Relaxed structures: SiGe5N8

One point defect at a time was put into SiGe5N8: N vacancy (site 7 of 8); Ge vacancy (site 1 of 5); Ge vacancy (site 4 of 5). The perfect cell has 28 atoms. Its lattice was held, and the atoms relaxed.

SiGe5N8 (Pm), relaxed in PBEsol (VASP):
{"group": "Pm", "cell": {"a": 7.968, "b": 3.052, "c": 7.983, "beta": 119.88}, "sites": [["Ge", "1a", 0.1649, 0, 0.7617], ["Ge", "1a", 0.2363, 0, 0.4069], ["Ge", "1a", 0.5975, 0, 0.827], ["Ge", "1b", 0.4086, 0.5, 0.1713], ["Ge", "1b", 0.8293, 0.5, 0.2389], ["N", "1a", 0.3327, 0, 0.0254], ["N", "1a", 0.3335, 0, 0.6676], ["N", "1a", 0.699, 0, 0.66], ["N", "1a", 0.9736, 0, 0.3094], ["N", "1b", 0.0156, 0.5, 0.6962], ["N", "1b", 0.3015, 0.5, 0.3282], ["N", "1b", 0.6695, 0.5, 0.3426], ["N", "1b", 0.6748, 0.5, 0.9736], ["Si", "1b", 0.7632, 0.5, 0.5913]]}

A neutral N vacancy (site 7 of 8) in SiGe5N8 (Pm), 28-atom cell, spin-polarized, relaxed in PBEsol (VASP):
27
Lattice="0 0 6.1047 7.9679 -0.0038 0 3.9807 6.92 0" pbc="T T T"
Ge 5.682 1.352 0.763
Ge 2.322 1.656 0.763
N 4.049 2.311 0.763
Ge 4.218 4.12 0.763
N 10.475 4.751 0.763
N 6.505 6.739 0.763
N 5.507 0.199 2.259
N 1.318 2.08 2.271
Si 7.688 2.806 2.342
N 7.929 4.53 2.28
N 5.059 4.652 2.291
Ge 9.625 5.283 2.284
Ge 6.536 5.732 2.286
Ge 5.436 1.168 3.815
Ge 2.251 1.635 3.815
N 3.965 2.285 3.815
N 6.893 2.335 3.815
Ge 4.222 4.09 3.815
N 10.47 4.74 3.815
N 6.55 6.734 3.815
Si 7.688 2.806 5.289
N 5.059 4.652 5.34
Ge 9.625 5.283 5.347
Ge 6.536 5.732 5.345
N 5.507 0.199 5.372
N 1.318 2.08 5.36
N 7.929 4.53 5.351

A neutral Ge vacancy (site 1 of 5) in SiGe5N8 (Pm), 28-atom cell, spin-polarized, relaxed in PBEsol (VASP):
27
Lattice="0 0 6.1047 7.9679 -0.0038 0 3.9807 6.92 0" pbc="T T T"
N 6.893 2.311 0.746
N 6.746 6.747 0.749
Ge 5.383 1.207 0.762
Ge 2.244 1.582 0.753
N 3.942 2.352 0.757
Ge 4.256 4.181 0.805
N 10.501 4.851 0.776
N 5.511 0.228 2.289
N 1.287 1.999 2.289
Si 7.658 2.735 2.289
N 7.993 4.43 2.289
N 5.206 4.624 2.289
Ge 9.587 5.328 2.289
Ge 5.383 1.207 3.816
Ge 2.244 1.582 3.825
N 6.893 2.311 3.832
N 3.942 2.352 3.821
Ge 4.256 4.181 3.773
N 10.501 4.851 3.803
N 6.746 6.747 3.83
N 5.382 0.185 5.342
N 1.314 2.102 5.342
Si 7.692 2.794 5.342
N 7.947 4.515 5.342
N 5.044 4.696 5.342
Ge 9.623 5.266 5.342
Ge 6.553 5.732 5.342

A neutral Ge vacancy (site 4 of 5) in SiGe5N8 (Pm), 28-atom cell, spin-polarized, relaxed in PBEsol (VASP):
27
Lattice="0 0 6.1047 7.9679 -0.0038 0 3.9807 6.92 0" pbc="T T T"
N 6.576 6.774 0.748
Ge 5.481 1.173 0.791
Ge 2.307 1.681 0.764
N 4.027 2.342 0.754
N 6.983 2.302 0.758
Ge 4.186 4.191 0.767
N 10.385 4.63 0.771
N 5.331 0.158 2.289
N 1.355 2.017 2.289
Si 7.763 2.748 2.289
N 7.864 4.475 2.289
N 5.041 4.771 2.289
Ge 6.606 5.797 2.289
Ge 5.481 1.173 3.788
Ge 2.307 1.681 3.814
N 4.027 2.342 3.824
N 6.983 2.302 3.821
Ge 4.186 4.191 3.812
N 10.385 4.63 3.807
N 6.576 6.774 3.83
N 5.501 0.193 5.342
N 1.379 2.127 5.342
Si 7.737 2.814 5.342
N 7.927 4.546 5.342
N 5.064 4.701 5.342
Ge 9.629 5.276 5.342
Ge 6.553 5.752 5.342
